Relaxed structures: Sc6As3Sb2Bi

In Sc6As3Sb2Bi, every Sc atom was replaced by Al, Ga or Lu. Each began in the structure of Sc6As3Sb2Bi, and the atoms and the lattice relaxed within its symmetry.

Sc6As3Sb2Bi (C2/m), relaxed in PBEsol (VASP):
{"group": "C2/m", "cell": {"a": 17.476, "b": 3.947, "c": 8.039, "beta": 104.87}, "sites": [["As", "2c", 0, 0, 0.5], ["As", "4i", 0.1663, 0.5, 0.8325], ["Bi", "2a", 0, 0, 0], ["Sb", "4i", 0.1663, 0.5, 0.3324], ["Sc", "4i", 0.0051, 0.5, 0.7324], ["Sc", "4i", 0.1625, 0, 0.5949], ["Sc", "4i", 0.1737, 0, 0.0719]]}

Al6As3Sb2Bi (C2/m), relaxed in PBEsol (VASP):
{"group": "C2/m", "cell": {"a": 17.354, "b": 3.805, "c": 7.994, "beta": 107.85}, "sites": [["Al", "4i", 0.0066, 0.5, 0.724], ["Al", "4i", 0.1611, 0, 0.598], ["Al", "4i", 0.1773, 0, 0.0665], ["As", "2c", 0, 0, 0.5], ["As", "4i", 0.166, 0.5, 0.831], ["Bi", "2a", 0, 0, 0], ["Sb", "4i", 0.1655, 0.5, 0.3303]]}

Ga6As3Sb2Bi (C2/m), relaxed in PBEsol (VASP):
{"group": "C2/m", "cell": {"a": 17.501, "b": 3.828, "c": 8.028, "beta": 108.07}, "sites": [["As", "2c", 0, 0, 0.5], ["As", "4i", 0.1666, 0.5, 0.8252], ["Bi", "2a", 0, 0, 0], ["Ga", "4i", 0.0076, 0.5, 0.7233], ["Ga", "4i", 0.1607, 0, 0.5915], ["Ga", "4i", 0.1774, 0, 0.0584], ["Sb", "4i", 0.1639, 0.5, 0.3215]]}

Lu6As3Sb2Bi (C2/m), relaxed in PBEsol (VASP):
{"group": "C2/m", "cell": {"a": 18.047, "b": 4.096, "c": 8.296, "beta": 104.38}, "sites": [["As", "2c", 0, 0, 0.5], ["As", "4i", 0.1663, 0.5, 0.8326], ["Bi", "2a", 0, 0, 0], ["Lu", "4i", 0.0044, 0.5, 0.7348], ["Lu", "4i", 0.1631, 0, 0.5934], ["Lu", "4i", 0.1728, 0, 0.0737], ["Sb", "4i", 0.1663, 0.5, 0.3327]]}

Ga6As3Sb2Bi (C2/m), held on the lattice of Sc6As3Sb2Bi, relaxed in r2SCAN (VASP):
{"group": "C2/m", "cell": {"a": 17.664, "b": 4.007, "c": 8.118, "beta": 104.36}, "sites": [["As", "2c", 0, 0, 0.5], ["As", "4i", 0.1667, 0.5, 0.8324], ["Bi", "2a", 0, 0, 0], ["Ga", "4i", 0.0049, 0.5, 0.7221], ["Ga", "4i", 0.1607, 0, 0.5982], ["Ga", "4i", 0.1783, 0, 0.0684], ["Sb", "4i", 0.1652, 0.5, 0.3299]]}

Ga6As3Sb2Bi (C2/m), held on the lattice of Sc6As3Sb2Bi, relaxed in PBEsol (VASP):
{"group": "C2/m", "cell": {"a": 17.476, "b": 3.947, "c": 8.039, "beta": 104.87}, "sites": [["As", "2c", 0, 0, 0.5], ["As", "4i", 0.1661, 0.5, 0.8314], ["Bi", "2a", 0, 0, 0], ["Ga", "4i", 0.0059, 0.5, 0.7231], ["Ga", "4i", 0.1608, 0, 0.5976], ["Ga", "4i", 0.1777, 0, 0.0668], ["Sb", "4i", 0.1654, 0.5, 0.3292]]}
